Orthorhombic ZnTe2O5 from first principles

ZnTe2O5 was modelled from ZnSe2O5 (Pbcn) by replacing Se by Te.

The geometry is from PBEsol (our DFT code, 420 eV cutoff) under symmetry constraints. Single-point runs followed with the hybrid HSE06 (VASP). Values from the machine-learned potential MACE-MPA-0 and r2SCAN (our DFT code) follow a separate relaxation.

Computing times, on virtual CPUs of a shared Intel Xeon (Granite Rapids) server
Method | k-points | One run
PBEsol (our DFT code) | 3×3×2 | 2.6 min on 1 CPU
r2SCAN (our DFT code) | 3×3×2 | 59 s on 2 CPUs
HSE06 (VASP) | 2×2×1 | not given
MACE-MPA-0 | n/a | 1 s on 1 CPU
One run is the wall time to compute the 32-atom cell from scratch, at fixed geometry with those k-points, plus any analysis of its bands, orbitals and charges, which differs between methods.

Spin-orbit coupling is left out of the properties listed below, though the crystal holds Te.

{"space_group": "Pbcn (No. 60)", "abc_angstrom": [7.263, 10.716, 5.946], "angles": [90, 90, 90], "sites": [["O", "4c", 0, 0.4447, 0.25], ["O", "8d", 0.195, 0.2095, 0.192], ["O", "8d", 0.1482, 0.0621, 0.544], ["Zn", "4c", 0, 0.0585, 0.25], ["Te", "8d", 0.1332, 0.347, 0.0061]]}

Zn has 6 O at 2.05 to 2.18 Å; Te has 4 O at 1.88 to 2.33 Å.

At 0 K, PBEsol finds no imaginary vibration at the zone centre.

Property | Method and value
Band gap (eV) | PBEsol gives 2.30, HSE06 gives 3.32, r2SCAN gives 2.72
Formation energy (eV/atom) | PBEsol gives −1.159, MACE-MPA-0 gives −1.305, r2SCAN gives −1.212
Volume per atom (Å³) | PBEsol gives 14.46, MACE-MPA-0 gives 15.33, r2SCAN gives 14.65
Bulk modulus (GPa) | PBEsol gives 68, MACE-MPA-0 gives 61, r2SCAN gives 71
Harmonic-mean electron mass (m_e) | r2SCAN gives 1.065
Harmonic-mean hole mass (m_e) | PBEsol gives 0.66, r2SCAN gives 0.65

In PBEsol the gap is direct; the valence edge is mainly O p; the conduction edge is mainly Te p and O p.